Relaxed structures: In2GaAlSb4

In In2GaAlSb4, a fraction x of the In atoms was replaced by Bi. Every composition used one cell of 8 atoms with 2 of these sites, and the atoms and the lattice relaxed.

In2GaAlSb4 (I-42m), relaxed in optB86b-vdW (VASP):
{"group": "I-42m", "cell": {"a": 6.367, "c": 12.795}, "sites": [["Al", "2b", 0, 0, 0.5], ["Ga", "2a", 0, 0, 0], ["In", "4d", 0, 0.5, 0.25], ["Sb", "8i", 0.2492, 0.2492, 0.1166]]}

InBiGaAlSb4 (I-4), relaxed in optB86b-vdW (VASP):
{"group": "I-4", "cell": {"a": 6.43, "c": 13.316}, "sites": [["Al", "2b", 0, 0, 0.5], ["Bi", "2d", 0, 0.5, 0.75], ["Ga", "2a", 0, 0, 0], ["In", "2c", 0, 0.5, 0.25], ["Sb", "8g", 0.2364, 0.2629, 0.1101]]}

InBiGaAlSb4 (I-4), relaxed in LDA (CP2K):
{"group": "I-4", "cell": {"a": 6.321, "c": 13.111}, "sites": [["Al", "2b", 0, 0, 0.5], ["Bi", "2d", 0, 0.5, 0.75], ["Ga", "2a", 0, 0, 0], ["In", "2c", 0, 0.5, 0.25], ["Sb", "8g", 0.2355, 0.2635, 0.1098]]}

Bi2GaAlSb4 (I-42m), unstable to distortion according to a learned potential, relaxed in PBEsol (Quantum ESPRESSO):
{"group": "I-42m", "cell": {"a": 6.349, "c": 13.972}, "sites": [["Al", "2b", 0, 0, 0.5], ["Bi", "4d", 0, 0.5, 0.25], ["Ga", "2a", 0, 0, 0], ["Sb", "8i", 0.2494, 0.2494, 0.1041]]}

Bi2GaAlSb4 (I-42m), unstable to distortion according to a learned potential, relaxed in LDA (CP2K):
{"group": "I-42m", "cell": {"a": 6.277, "c": 13.943}, "sites": [["Al", "2b", 0, 0, 0.5], ["Bi", "4d", 0, 0.5, 0.25], ["Ga", "2a", 0, 0, 0], ["Sb", "8i", 0.2495, 0.2495, 0.1039]]}
